Ni5Au2Sn (I4/mmm)

Ni5Au2Sn was built from Ni5Cu2Sn (I4/mmm) by replacing Cu by Au.

How was it computed?
Our DFT code relaxed the cell in PBEsol, with our DFT code's soft PAW datasets, plane waves to 420 eV, Gaussian smearing of 0.1 eV. A copy was also relaxed with the hybrid HSE06 (our DFT code) and the machine-learned potential SevenNet-0.

Computing times, on virtual CPUs of a shared AMD EPYC server
Method | k-points | One run
PBEsol (our DFT code) | 11×11×11 | 66 s on 1 CPU
v2-sregTM (VASP) | 11×11×11 | not given
r2SCAN (GPAW) | 11×11×11 | not given
HSE06 (our DFT code) | 9×9×9 | 37 s on 16 CPUs
SevenNet-0 | n/a | under 1 s on 1 CPU
One run is the wall time to compute the 8-atom cell from scratch, at fixed geometry with those k-points, plus any analysis of its bands, orbitals and charges, which differs between methods.

The properties listed below are for a state with no moment on Ni. HSE06 tends to make a metal's bands too wide and its moments too large, so a GGA is often nearer to measurement. The density of states is a broadened average over interpolated bands, and can be 20% or more from the value at the Fermi level itself.

Where are the atoms?
Tetragonal, I4/mmm (No. 139), with a = 3.875 Å, c = 13.938 Å
Ni 2a (0, 0, 0), 8g (0, 1/2, 0.1193)
Au 4e (0, 0, 0.2474)
Sn 2b (0, 0, 1/2)

What does the calculation predict?
Formation energy (eV/atom): PBEsol gives −0.060, HSE06 gives 0.015, SevenNet-0 gives −0.045
Volume per atom (Å³): PBEsol gives 13.08, HSE06 gives 13.26, SevenNet-0 gives 13.75
Bulk modulus (GPa): PBEsol gives 194, SevenNet-0 gives 147
Density of states at E_F (states/eV per atom): PBEsol gives 0.94, HSE06 gives 0.31
Shear modulus (GPa): PBEsol gives 59, SevenNet-0 gives 34
Debye temperature from elasticity (K): PBEsol gives 304, SevenNet-0 gives 236
Highest phonon at Γ (cm⁻¹): PBEsol gives 253, SevenNet-0 gives 225

It has no band gap in PBEsol, and the states at the Fermi level are mainly Ni d. It has none in HSE06 either.

What is known of its stability?
At 0 K, PBEsol finds no imaginary vibration at the zone centre, though SevenNet-0 finds it unstable, with imaginary vibration in a supercell of 32 atoms (down to 27i cm⁻¹).